Crystal record: NaRhS2 (R3m)

NaRhS2 was modelled from CsIrS2 (R3m) by replacing Ir by Rh, then replacing Cs by Na.

How was it computed?
Structure relaxed by r2SCAN in our DFT code. Relaxed separately: the hybrid HSE06 (our DFT code) and PBEsol (our DFT code).

Computing times, on virtual CPUs of a shared AMD EPYC server
Method | k-points | One run
r2SCAN (our DFT code) | 10×10×10 | 39 s on 1 CPU
PBEsol (our DFT code) | 10×10×10 | 25 s on 1 CPU
r2SCAN+rVV10 (VASP) | 10×10×10 | not given
HSE06 (our DFT code) | 4×4×4 | 25 s on 1 CPU
HSEsol+SOC (our DFT code) | 4×4×4 | 2.9 min on 1 CPU
RPA@r2SCAN (VASP) | n/a | not given
PBEsol+DMFT (w2dynamics) | 12×12×12 | not given
One run is the wall time to compute the 4-atom cell from scratch, at fixed geometry with those k-points, plus any analysis of its bands, orbitals and charges, which differs between methods. Semilocal runs correct the energies, forces and stresses of HSE06 (our DFT code) and HSEsol+SOC (our DFT code) for a coarse k-mesh, and a single run's time leaves them out. The RPA's time for a cell covers about twenty starts of its program, on the primitive cell and several k-meshes, which count as one run. DMFT's k-points and times are for primitive cells, which can have fewer atoms, and one run covers its bands and all the iterations of its loop.

The formation energy's elemental references include the S8 molecule. The HSE06 k-mesh is coarse, which can put its gap about 0.1 eV off.

What does the calculation predict?
Property | Method and value
Band gap (eV) | r2SCAN gives 1.09, HSE06 gives 2.00, PBEsol gives 0.71
Formation energy (eV/atom) | r2SCAN gives −0.935, HSE06 gives −0.962, PBEsol gives −0.809
Volume per atom (Å³) | r2SCAN gives 17.95, HSE06 gives 17.85, PBEsol gives 17.66
Bulk modulus (GPa) | r2SCAN gives 75, PBEsol gives 73
Harmonic-mean electron mass (m_e) | r2SCAN gives 0.375, HSE06 gives 0.361, PBEsol gives 0.335
Harmonic-mean hole mass (m_e) | r2SCAN gives 1.50, HSE06 gives 1.54, PBEsol gives 1.43

In r2SCAN the gap is indirect; the valence edge is mainly Rh d and S p; the conduction edge is mainly Rh d and S p. Dynamical mean-field theory (PBEsol+DMFT in w2dynamics; U = 4.5 eV and J = 0.67 eV on Rh d; a static U of 3 eV on S p) describes the paramagnet at 600 K. Such results depend on U and J, and a gap is typically 0.6 eV off. The paramagnet is an insulator, whose states are 47% Rh d just below the gap and 47% just above. It has a gap of about 1.2 eV and no large unscreened d moment.

What is known of its stability?
At 0 K, PBEsol finds no imaginary vibration at the zone centre. The RPA's numerical error is about 5 meV per atom in a crystal with a clear gap and 15 in one without, or at times three times that, so it doesn't resolve smaller differences. In RPA@r2SCAN (VASP), at the r2SCAN geometry, this crystal's formation energy from the elements is −0.953 eV/atom.

Where are the atoms?
The crystal is trigonal (R3m). Its primitive cell in JSON:
{"lattice_angstrom": [[-1.7978, 3.1139, 0.0], [1.7978, 3.1139, 0.0], [-1.7978, -1.038, -6.4119]], "species": ["S", "S", "Na", "Rh"], "fractional": [[0.4345, 0.1311, 0.6966], [0.2263, 0.5474, 0.3212], [0.9981, 0.0039, 0.0058], [0.8303, 0.3394, 0.5091]]}